Relaxed structures: Ti2PSb

A uniaxial stress strained Ti2PSb along [11-20]. Positive strain is tensile. The atoms and the rest of the lattice relaxed, so that the only stress is the imposed one.

Ti2PSb (P63/mmc), relaxed in r2SCAN (VASP):
{"group": "P6_3/mmc", "cell": {"a": 3.642, "c": 12.557}, "sites": [["P", "2a", 0, 0, 0], ["Sb", "2c", "1/3", "2/3", 0.25], ["Ti", "4f", "1/3", "2/3", 0.6007]]}

Ti2PSb (P63/mmc), relaxed in PBEsol (GPAW):
{"group": "P6_3/mmc", "cell": {"a": 3.596, "c": 12.469}, "sites": [["P", "2a", 0, 0, 0], ["Sb", "2c", "1/3", "2/3", 0.25], ["Ti", "4f", "1/3", "2/3", 0.6007]]}

Ti2PSb (P63/mmc), relaxed in LDA+SOC (our DFT code):
{"group": "P6_3/mmc", "cell": {"a": 3.568, "c": 12.358}, "sites": [["P", "2a", 0, 0, 0], ["Sb", "2c", "1/3", "2/3", 0.25], ["Ti", "4f", "1/3", "2/3", 0.6006]]}

Ti2PSb (P63/mmc), relaxed in LAK (VASP):
{"group": "P6_3/mmc", "cell": {"a": 3.671, "c": 12.676}, "sites": [["P", "2a", 0, 0, 0], ["Sb", "2c", "1/3", "2/3", 0.25], ["Ti", "4f", "1/3", "2/3", 0.6003]]}

Ti2PSb (P63/mmc), relaxed in HSE06 (our DFT code):
{"group": "P6_3/mmc", "cell": {"a": 3.611, "c": 12.48}, "sites": [["P", "2a", 0, 0, 0], ["Sb", "2c", "1/3", "2/3", 0.25], ["Ti", "4f", "1/3", "2/3", 0.6002]]}

Ti2PSb (P63/mmc), relaxed in HSE12s (our DFT code):
{"group": "P6_3/mmc", "cell": {"a": 3.607, "c": 12.458}, "sites": [["P", "2a", 0, 0, 0], ["Sb", "2c", "1/3", "2/3", 0.25], ["Ti", "4f", "1/3", "2/3", 0.6001]]}

Ti2PSb (P63/mmc), relaxed in optB88-vdW (SIESTA):
{"group": "P6_3/mmc", "cell": {"a": 3.667, "c": 12.657}, "sites": [["P", "2a", 0, 0, 0], ["Sb", "2c", "1/3", "2/3", 0.25], ["Ti", "4f", "1/3", "2/3", 0.6001]]}

Ti2PSb (P63/mmc), -2% uniaxial strain along [11-20], relaxed in r2SCAN (VASP):
{"group": "Cmcm", "cell": {"a": 3.569, "b": 6.336, "c": 12.646}, "sites": [["P", "4a", 0, 0, 0], ["Sb", "4c", 0, 0.3372, 0.25], ["Ti", "8f", 0, 0.3317, 0.6008]]}

Ti2PSb (P63/mmc), -2% uniaxial strain along [11-20], relaxed in PBEsol (GPAW):
{"group": "Cmcm", "cell": {"a": 3.524, "b": 6.257, "c": 12.562}, "sites": [["P", "4a", 0, 0, 0], ["Sb", "4c", 0, 0.338, 0.25], ["Ti", "8f", 0, 0.3313, 0.6008]]}

Ti2PSb (P63/mmc), -2% uniaxial strain along [11-20], relaxed in LDA+SOC (our DFT code):
{"group": "Cmcm", "cell": {"a": 3.497, "b": 6.207, "c": 12.451}, "sites": [["P", "4a", 0, 0, 0], ["Sb", "4c", 0, 0.3379, 0.25], ["Ti", "8f", 0, 0.3314, 0.6007]]}

Ti2PSb (P63/mmc), -2% uniaxial strain along [11-20], relaxed in LAK (VASP):
{"group": "Cmcm", "cell": {"a": 3.598, "b": 6.383, "c": 12.764}, "sites": [["P", "4a", 0, 0, 0], ["Sb", "4c", 0, 0.3366, 0.25], ["Ti", "8f", 0, 0.3322, 0.6004]]}

Ti2PSb (P63/mmc), -2% uniaxial strain along [11-20], relaxed in HSE06 (our DFT code):
{"group": "Cmcm", "cell": {"a": 3.539, "b": 6.289, "c": 12.561}, "sites": [["P", "4a", 0, 0, 0], ["Sb", "4c", 0, 0.3375, 0.25], ["Ti", "8f", 0, 0.3315, 0.6003]]}

Ti2PSb (P63/mmc), -2% uniaxial strain along [11-20], relaxed in HSE12s (our DFT code):
{"group": "Cmcm", "cell": {"a": 3.535, "b": 6.283, "c": 12.538}, "sites": [["P", "4a", 0, 0, 0], ["Sb", "4c", 0, 0.3374, 0.25], ["Ti", "8f", 0, 0.3315, 0.6002]]}

Ti2PSb (P63/mmc), -2% uniaxial strain along [11-20], relaxed in optB88-vdW (SIESTA):
{"group": "Cmcm", "cell": {"a": 3.594, "b": 6.381, "c": 12.746}, "sites": [["P", "4a", 0, 0, 0], ["Sb", "4c", 0, 0.3377, 0.25], ["Ti", "8f", 0, 0.3314, 0.6001]]}

Ti2PSb (P63/mmc), -1% uniaxial strain along [11-20], relaxed in r2SCAN (VASP):
{"group": "Cmcm", "cell": {"a": 3.606, "b": 6.322, "c": 12.601}, "sites": [["P", "4a", 0, 0, 0], ["Sb", "4c", 0, 0.3353, 0.25], ["Ti", "8f", 0, 0.3325, 0.6007]]}

Ti2PSb (P63/mmc), -1% uniaxial strain along [11-20], relaxed in PBEsol (GPAW):
{"group": "Cmcm", "cell": {"a": 3.56, "b": 6.243, "c": 12.515}, "sites": [["P", "4a", 0, 0, 0], ["Sb", "4c", 0, 0.3356, 0.25], ["Ti", "8f", 0, 0.3323, 0.6007]]}

Ti2PSb (P63/mmc), -1% uniaxial strain along [11-20], relaxed in LDA+SOC (our DFT code):
{"group": "Cmcm", "cell": {"a": 3.532, "b": 6.193, "c": 12.403}, "sites": [["P", "4a", 0, 0, 0], ["Sb", "4c", 0, 0.3356, 0.25], ["Ti", "8f", 0, 0.3324, 0.6007]]}

Ti2PSb (P63/mmc), -1% uniaxial strain along [11-20], relaxed in LAK (VASP):
{"group": "Cmcm", "cell": {"a": 3.634, "b": 6.37, "c": 12.718}, "sites": [["P", "4a", 0, 0, 0], ["Sb", "4c", 0, 0.335, 0.25], ["Ti", "8f", 0, 0.3328, 0.6004]]}

Ti2PSb (P63/mmc), -1% uniaxial strain along [11-20], relaxed in HSE06 (our DFT code):
{"group": "Cmcm", "cell": {"a": 3.575, "b": 6.272, "c": 12.519}, "sites": [["P", "4a", 0, 0, 0], ["Sb", "4c", 0, 0.3355, 0.25], ["Ti", "8f", 0, 0.3324, 0.6002]]}

Ti2PSb (P63/mmc), -1% uniaxial strain along [11-20], relaxed in HSE12s (our DFT code):
{"group": "Cmcm", "cell": {"a": 3.571, "b": 6.265, "c": 12.497}, "sites": [["P", "4a", 0, 0, 0], ["Sb", "4c", 0, 0.3354, 0.25], ["Ti", "8f", 0, 0.3324, 0.6002]]}

Ti2PSb (P63/mmc), -1% uniaxial strain along [11-20], relaxed in optB88-vdW (SIESTA):
{"group": "Cmcm", "cell": {"a": 3.631, "b": 6.366, "c": 12.7}, "sites": [["P", "4a", 0, 0, 0], ["Sb", "4c", 0, 0.3355, 0.25], ["Ti", "8f", 0, 0.3324, 0.6001]]}

Ti2PSb (P63/mmc), +1% uniaxial strain along [11-20], relaxed in r2SCAN (VASP):
{"group": "Cmcm", "cell": {"a": 3.679, "b": 6.296, "c": 12.515}, "sites": [["P", "4a", 0, 0, 0], ["Sb", "4c", 0, 0.3314, 0.75], ["Ti", "8f", 0, 0.3341, 0.1007]]}

Ti2PSb (P63/mmc), +1% uniaxial strain along [11-20], relaxed in PBEsol (GPAW):
{"group": "Cmcm", "cell": {"a": 3.632, "b": 6.216, "c": 12.424}, "sites": [["P", "4a", 0, 0, 0], ["Sb", "4c", 0, 0.331, 0.75], ["Ti", "8f", 0, 0.3343, 0.1007]]}

Ti2PSb (P63/mmc), +1% uniaxial strain along [11-20], relaxed in LDA+SOC (our DFT code):
{"group": "Cmcm", "cell": {"a": 3.604, "b": 6.166, "c": 12.313}, "sites": [["P", "4a", 0, 0, 0], ["Sb", "4c", 0, 0.3311, 0.75], ["Ti", "8f", 0, 0.3343, 0.1006]]}

Ti2PSb (P63/mmc), +1% uniaxial strain along [11-20], relaxed in LAK (VASP):
{"group": "Cmcm", "cell": {"a": 3.708, "b": 6.346, "c": 12.636}, "sites": [["P", "4a", 0, 0, 0], ["Sb", "4c", 0, 0.3316, 0.75], ["Ti", "8f", 0, 0.3339, 0.1003]]}

Ti2PSb (P63/mmc), +1% uniaxial strain along [11-20], relaxed in HSE06 (our DFT code):
{"group": "Cmcm", "cell": {"a": 3.647, "b": 6.238, "c": 12.441}, "sites": [["P", "4a", 0, 0, 0], ["Sb", "4c", 0, 0.3312, 0.75], ["Ti", "8f", 0, 0.3343, 0.1001]]}

Ti2PSb (P63/mmc), +1% uniaxial strain along [11-20], relaxed in HSE12s (our DFT code):
{"group": "Cmcm", "cell": {"a": 3.643, "b": 6.229, "c": 12.42}, "sites": [["P", "4a", 0, 0, 0], ["Sb", "4c", 0, 0.3312, 0.75], ["Ti", "8f", 0, 0.3342, 0.1001]]}

Ti2PSb (P63/mmc), +1% uniaxial strain along [11-20], relaxed in optB88-vdW (SIESTA):
{"group": "Cmcm", "cell": {"a": 3.704, "b": 6.337, "c": 12.615}, "sites": [["P", "4a", 0, 0, 0], ["Sb", "4c", 0, 0.3312, 0.75], ["Ti", "8f", 0, 0.3343, 0.1001]]}

Ti2PSb (P63/mmc), +2% uniaxial strain along [11-20], relaxed in r2SCAN (VASP):
{"group": "Cmcm", "cell": {"a": 3.715, "b": 6.283, "c": 12.474}, "sites": [["P", "4a", 0, 0, 0], ["Sb", "4c", 0, 0.3295, 0.75], ["Ti", "8f", 0, 0.3349, 0.1007]]}

Ti2PSb (P63/mmc), +2% uniaxial strain along [11-20], relaxed in PBEsol (GPAW):
{"group": "Cmcm", "cell": {"a": 3.668, "b": 6.202, "c": 12.379}, "sites": [["P", "4a", 0, 0, 0], ["Sb", "4c", 0, 0.3288, 0.75], ["Ti", "8f", 0, 0.3353, 0.1006]]}

Ti2PSb (P63/mmc), +2% uniaxial strain along [11-20], relaxed in LDA+SOC (our DFT code):
{"group": "Cmcm", "cell": {"a": 3.639, "b": 6.153, "c": 12.269}, "sites": [["P", "4a", 0, 0, 0], ["Sb", "4c", 0, 0.3288, 0.75], ["Ti", "8f", 0, 0.3353, 0.1006]]}

Ti2PSb (P63/mmc), +2% uniaxial strain along [11-20], relaxed in LAK (VASP):
{"group": "Cmcm", "cell": {"a": 3.744, "b": 6.333, "c": 12.595}, "sites": [["P", "4a", 0, 0, 0], ["Sb", "4c", 0, 0.3297, 0.75], ["Ti", "8f", 0, 0.3347, 0.1002]]}

Ti2PSb (P63/mmc), +2% uniaxial strain along [11-20], relaxed in HSE06 (our DFT code):
{"group": "Cmcm", "cell": {"a": 3.683, "b": 6.222, "c": 12.403}, "sites": [["P", "4a", 0, 0, 0], ["Sb", "4c", 0, 0.3291, 0.75], ["Ti", "8f", 0, 0.3352, 0.1001]]}

Ti2PSb (P63/mmc), +2% uniaxial strain along [11-20], relaxed in HSE12s (our DFT code):
{"group": "Cmcm", "cell": {"a": 3.679, "b": 6.213, "c": 12.384}, "sites": [["P", "4a", 0, 0, 0], ["Sb", "4c", 0, 0.3292, 0.75], ["Ti", "8f", 0, 0.3351, 0.1]]}

Ti2PSb (P63/mmc), +2% uniaxial strain along [11-20], relaxed in optB88-vdW (SIESTA):
{"group": "Cmcm", "cell": {"a": 3.741, "b": 6.324, "c": 12.573}, "sites": [["P", "4a", 0, 0, 0], ["Sb", "4c", 0, 0.3292, 0.75], ["Ti", "8f", 0, 0.3351, 0.1]]}

Ti2PSb (P63/mmc), +2% uniaxial strain along [11-20], other dimensions held, relaxed in r2SCAN (VASP):
{"group": "Cmcm", "cell": {"a": 3.715, "b": 6.309, "c": 12.557}, "sites": [["P", "4a", 0, 0, 0], ["Sb", "4c", 0, 0.3303, 0.75], ["Ti", "8f", 0, 0.3346, 0.1006]]}

Ti2PSb (P63/mmc), +2% uniaxial strain along [11-20], other dimensions held, relaxed in PBEsol (GPAW):
{"group": "Cmcm", "cell": {"a": 3.668, "b": 6.229, "c": 12.469}, "sites": [["P", "4a", 0, 0, 0], ["Sb", "4c", 0, 0.3297, 0.75], ["Ti", "8f", 0, 0.3349, 0.1005]]}

Ti2PSb (P63/mmc), +2% uniaxial strain along [11-20], other dimensions held, relaxed in LDA+SOC (our DFT code):
{"group": "Cmcm", "cell": {"a": 3.639, "b": 6.18, "c": 12.357}, "sites": [["P", "4a", 0, 0, 0], ["Sb", "4c", 0, 0.3297, 0.75], ["Ti", "8f", 0, 0.3349, 0.1004]]}

Ti2PSb (P63/mmc), +2% uniaxial strain along [11-20], other dimensions held, relaxed in LAK (VASP):
{"group": "Cmcm", "cell": {"a": 3.744, "b": 6.358, "c": 12.675}, "sites": [["P", "4a", 0, 0, 0], ["Sb", "4c", 0, 0.3306, 0.75], ["Ti", "8f", 0, 0.3343, 0.1002]]}

Ti2PSb (P63/mmc), +2% uniaxial strain along [11-20], other dimensions held, relaxed in HSE06 (our DFT code):
{"group": "Cmcm", "cell": {"a": 3.683, "b": 6.255, "c": 12.479}, "sites": [["P", "4a", 0, 0, 0], ["Sb", "4c", 0, 0.3301, 0.75], ["Ti", "8f", 0, 0.3348, 0.1]]}

Ti2PSb (P63/mmc), +2% uniaxial strain along [11-20], other dimensions held, relaxed in HSE12s (our DFT code):
{"group": "Cmcm", "cell": {"a": 3.679, "b": 6.247, "c": 12.458}, "sites": [["P", "4a", 0, 0, 0], ["Sb", "4c", 0, 0.3302, 0.75], ["Ti", "8f", 0, 0.3347, 0.0999]]}

Ti2PSb (P63/mmc), +2% uniaxial strain along [11-20], other dimensions held, relaxed in optB88-vdW (SIESTA):
{"group": "Cmcm", "cell": {"a": 3.741, "b": 6.352, "c": 12.657}, "sites": [["P", "4a", 0, 0, 0], ["Sb", "4c", 0, 0.33, 0.75], ["Ti", "8f", 0, 0.3349, 0.0999]]}
